Relaxed structures: NaMnO2

A uniaxial stress strained NaMnO2 along [001]. Positive strain is tensile. The atoms and the rest of the lattice relaxed, so that the only stress is the imposed one.

NaMnO2 (P2/c), spin-polarized, relaxed in PBEsol (VASP):
{"group": "P2/c", "cell": {"a": 2.833, "b": 6.292, "c": 5.539, "beta": 120.54}, "sites": [["Mn", "2e", 0, 0.3779, 0.25], ["Na", "2e", 0, 0.123, 0.75], ["O", "2f", 0.5, 0.1757, 0.25], ["O", "2f", 0.5, 0.4161, 0.75]]}

NaMnO2 (P2/c), -1.5% uniaxial strain along [001], spin-polarized, relaxed in PBEsol (VASP):
{"group": "P2/c", "cell": {"a": 2.831, "b": 6.309, "c": 5.456, "beta": 120.08}, "sites": [["Mn", "2e", 0, 0.3776, 0.25], ["Na", "2e", 0, 0.123, 0.75], ["O", "2f", 0.5, 0.1757, 0.25], ["O", "2f", 0.5, 0.4165, 0.75]]}

NaMnO2 (P2/c), -0.75% uniaxial strain along [001], spin-polarized, relaxed in PBEsol (VASP):
{"group": "P2/c", "cell": {"a": 2.832, "b": 6.3, "c": 5.498, "beta": 120.32}, "sites": [["Mn", "2e", 0, 0.3777, 0.25], ["Na", "2e", 0, 0.123, 0.75], ["O", "2f", 0.5, 0.1757, 0.25], ["O", "2f", 0.5, 0.4163, 0.75]]}

NaMnO2 (P2/c), +0.75% uniaxial strain along [001], spin-polarized, relaxed in PBEsol (VASP):
{"group": "P2/c", "cell": {"a": 2.833, "b": 6.285, "c": 5.562, "beta": 120.4}, "sites": [["Mn", "2e", 0, 0.3781, 0.75], ["Na", "2e", 0, 0.123, 0.25], ["O", "2f", 0.5, 0.1757, 0.75], ["O", "2f", 0.5, 0.416, 0.25]]}

NaMnO2 (P2/c), +1.5% uniaxial strain along [001], spin-polarized, relaxed in PBEsol (VASP):
{"group": "P2/c", "cell": {"a": 2.833, "b": 6.278, "c": 5.566, "beta": 119.94}, "sites": [["Mn", "2e", 0, 0.3782, 0.75], ["Na", "2e", 0, 0.1231, 0.25], ["O", "2f", 0.5, 0.1757, 0.75], ["O", "2f", 0.5, 0.4158, 0.25]]}

NaMnO2 (P2/c), +1.5% uniaxial strain along [001], other dimensions held, spin-polarized, relaxed in PBEsol (VASP):
{"group": "P2/c", "cell": {"a": 2.844, "b": 6.292, "c": 5.577, "beta": 120.12}, "sites": [["Mn", "2e", 0, 0.3783, 0.75], ["Na", "2e", 0, 0.1232, 0.25], ["O", "2f", 0.5, 0.1764, 0.75], ["O", "2f", 0.5, 0.4164, 0.25]]}
